Relaxed structures: Cs2V5O13

One point defect at a time was put into Cs2V5O13: O vacancy (site 1 of 4); O vacancy (site 3 of 4); Cs vacancy. The perfect cell has 40 atoms. Its lattice was held, and the atoms relaxed.

Cs2V5O13 (I4mm), spin-polarized, relaxed in r2SCAN:
{"group": "I4mm", "cell": {"a": 7.801, "c": 11.74}, "sites": [["Cs", "4b", 0, 0.5, 0.0003], ["O", "2a", 0, 0, 0.9703], ["O", "8c", 0.1692, 0.1692, 0.148], ["O", "8c", 0.2145, 0.2145, 0.3746], ["O", "8d", 0, 0.2669, 0.7334], ["V", "2a", 0, 0, 0.1059], ["V", "8c", 0.223, 0.223, 0.7514]]}

Cs2V5O13 (I4mm), spin-polarized, relaxed in PBEsol:
{"group": "I4mm", "cell": {"a": 7.784, "c": 11.668}, "sites": [["Cs", "4b", 0, 0.5, 0], ["O", "2a", 0, 0, 0.9711], ["O", "8c", 0.1669, 0.1669, 0.1481], ["O", "8c", 0.2165, 0.2165, 0.3763], ["O", "8d", 0, 0.2677, 0.7314], ["V", "2a", 0, 0, 0.1077], ["V", "8c", 0.2226, 0.2226, 0.7512]]}

A neutral O vacancy (site 1 of 4) in Cs2V5O13 (I4mm), 40-atom cell, spin-polarized, relaxed in r2SCAN:
{"group": "P4mm", "cell": {"a": 7.801, "c": 11.74}, "sites": [["Cs", "2c", 0, 0.5, 0.0064], ["Cs", "2c", 0, 0.5, 0.4944], ["O", "1b", 0.5, 0.5, 0.4672], ["O", "4d", 0.172, 0.172, 0.1456], ["O", "4d", 0.2105, 0.2105, 0.3754], ["O", "4d", 0.2805, 0.2805, 0.8731], ["O", "4d", 0.3319, 0.3319, 0.6461], ["O", "4e", 0, 0.2647, 0.7289], ["O", "4f", 0.2331, 0.5, 0.238], ["V", "1a", 0, 0, 0.1382], ["V", "1b", 0.5, 0.5, 0.6027], ["V", "4d", 0.2227, 0.2227, 0.7476], ["V", "4d", 0.2772, 0.2772, 0.2536]]}

A neutral O vacancy (site 1 of 4) in Cs2V5O13 (I4mm), 40-atom cell, spin-polarized, relaxed in PBEsol:
{"group": "P4mm", "cell": {"a": 7.784, "c": 11.668}, "sites": [["Cs", "2c", 0, 0.5, 0.0034], ["Cs", "2c", 0, 0.5, 0.4967], ["O", "1b", 0.5, 0.5, 0.4678], ["O", "4d", 0.17, 0.17, 0.146], ["O", "4d", 0.2122, 0.2122, 0.3771], ["O", "4d", 0.2775, 0.2775, 0.8751], ["O", "4d", 0.3342, 0.3342, 0.6463], ["O", "4e", 0, 0.2659, 0.7259], ["O", "4f", 0.2328, 0.5, 0.2368], ["V", "1a", 0, 0, 0.1375], ["V", "1b", 0.5, 0.5, 0.6045], ["V", "4d", 0.2221, 0.2221, 0.7474], ["V", "4d", 0.2774, 0.2774, 0.2537]]}

A neutral O vacancy (site 3 of 4) in Cs2V5O13 (I4mm), 40-atom cell, spin-polarized, relaxed in r2SCAN:
39
Lattice="-7.8008 0 0 0 -7.8008 0 0 0 11.7399" pbc="T T T"
Cs -0.043 -3.906 0.004
Cs -3.906 -0.043 0.004
V -0.054 -0.054 1.202
O -1.388 -1.388 1.629
O -1.389 -6.554 1.714
O -6.554 -1.389 1.714
O -6.55 -6.55 1.798
V -5.539 -5.539 2.697
O -1.868 -3.943 2.684
O -3.943 -1.868 2.684
V -2.206 -2.206 2.876
V -2.103 -5.692 3.003
V -5.692 -2.103 3.003
O -3.825 -6.07 3.079
O -6.07 -3.825 3.079
O -1.688 -1.688 4.307
O -1.407 -6.101 4.401
O -6.101 -1.407 4.401
O -3.903 -3.903 5.528
Cs -3.76 -7.798 5.85
Cs -7.798 -3.76 5.85
V -3.901 -3.901 7.118
O -5.23 -5.23 7.58
O -2.583 -5.217 7.617
O -5.217 -2.583 7.617
O -2.573 -2.573 7.59
O -5.715 -7.799 8.613
O -7.799 -5.715 8.613
O 0 -2.079 8.605
O -2.079 0 8.605
V -6.059 -6.059 8.814
V -1.737 -6.061 8.826
V -6.061 -1.737 8.826
V -1.739 -1.739 8.816
O -5.56 -5.56 10.253
O -2.23 -5.581 10.272
O -5.581 -2.23 10.272
O -2.24 -2.24 10.253
O -0.012 -0.012 11.349

A neutral O vacancy (site 3 of 4) in Cs2V5O13 (I4mm), 40-atom cell, spin-polarized, relaxed in PBEsol:
39
Lattice="-7.7841 0 0 0 -7.7841 0 0 0 11.668" pbc="T T T"
V -0.052 -0.052 1.241
O -1.369 -1.369 1.603
O -1.356 -6.552 1.733
O -6.552 -1.356 1.733
O -6.542 -6.542 1.873
V -5.531 -5.531 2.748
O -1.847 -3.925 2.66
O -3.925 -1.847 2.66
V -2.193 -2.193 2.857
O -3.83 -6.046 3.01
V -2.097 -5.663 2.997
O -6.046 -3.83 3.01
V -5.663 -2.097 2.997
O -1.675 -1.675 4.292
O -1.433 -6.058 4.417
O -6.058 -1.433 4.417
O -3.91 -3.91 5.474
Cs -0.019 -3.745 5.854
Cs -3.745 -0.019 5.854
V -3.901 -3.901 7.072
O -5.205 -5.205 7.523
O -2.594 -2.594 7.527
O -2.605 -5.193 7.556
O -5.193 -2.605 7.556
O -0.004 -5.699 8.514
O -0.005 -2.086 8.512
O -5.699 -0.004 8.514
O -2.086 -0.005 8.512
V -6.056 -6.056 8.746
V -1.74 -1.74 8.744
V -1.735 -6.055 8.755
V -6.055 -1.735 8.755
O -5.574 -5.574 10.204
O -2.208 -5.59 10.22
O -5.59 -2.208 10.22
O -2.222 -2.222 10.201
O -7.76 -7.76 11.32
Cs -0.047 -3.892 11.626
Cs -3.892 -0.047 11.626

A neutral Cs vacancy in Cs2V5O13 (I4mm), 40-atom cell, spin-polarized, relaxed in r2SCAN:
{"group": "Pmm2", "cell": {"a": 7.801, "b": 7.801, "c": 11.74}, "sites": [["Cs", "1b", 0, 0.5, 0.4989], ["Cs", "1c", 0.5, 0, 0.5002], ["Cs", "1c", 0.5, 0, 0.9996], ["O", "1a", 0, 0, 0.9721], ["O", "1d", 0.5, 0.5, 0.4767], ["O", "2e", 0.2674, 0, 0.7322], ["O", "2f", 0.2332, 0.5, 0.2338], ["O", "2g", 0, 0.2633, 0.732], ["O", "2h", 0.5, 0.2356, 0.2282], ["O", "4i", 0.1672, 0.1649, 0.1477], ["O", "4i", 0.2197, 0.2164, 0.3727], ["O", "4i", 0.2857, 0.279, 0.8764], ["O", "4i", 0.333, 0.3333, 0.6503], ["V", "1a", 0, 0, 0.1067], ["V", "1d", 0.5, 0.5, 0.6118], ["V", "4i", 0.2223, 0.2223, 0.7535], ["V", "4i", 0.2771, 0.2781, 0.2482]]}

A neutral Cs vacancy in Cs2V5O13 (I4mm), 40-atom cell, spin-polarized, relaxed in PBEsol:
{"group": "Pmm2", "cell": {"a": 7.784, "b": 7.784, "c": 11.668}, "sites": [["Cs", "1b", 0, 0.5, 0.4984], ["Cs", "1c", 0.5, 0, 0.0014], ["Cs", "1c", 0.5, 0, 0.4993], ["O", "1a", 0, 0, 0.9726], ["O", "1d", 0.5, 0.5, 0.474], ["O", "2e", 0.2633, 0, 0.7259], ["O", "2f", 0.2331, 0.5, 0.2345], ["O", "2g", 0, 0.2679, 0.7323], ["O", "2h", 0.5, 0.2343, 0.229], ["O", "4i", 0.1666, 0.1644, 0.1491], ["O", "4i", 0.2202, 0.217, 0.3758], ["O", "4i", 0.2884, 0.273, 0.8762], ["O", "4i", 0.3335, 0.3345, 0.6488], ["V", "1a", 0, 0, 0.1084], ["V", "1d", 0.5, 0.5, 0.6102], ["V", "4i", 0.2219, 0.2218, 0.7517], ["V", "4i", 0.2775, 0.2782, 0.2499]]}
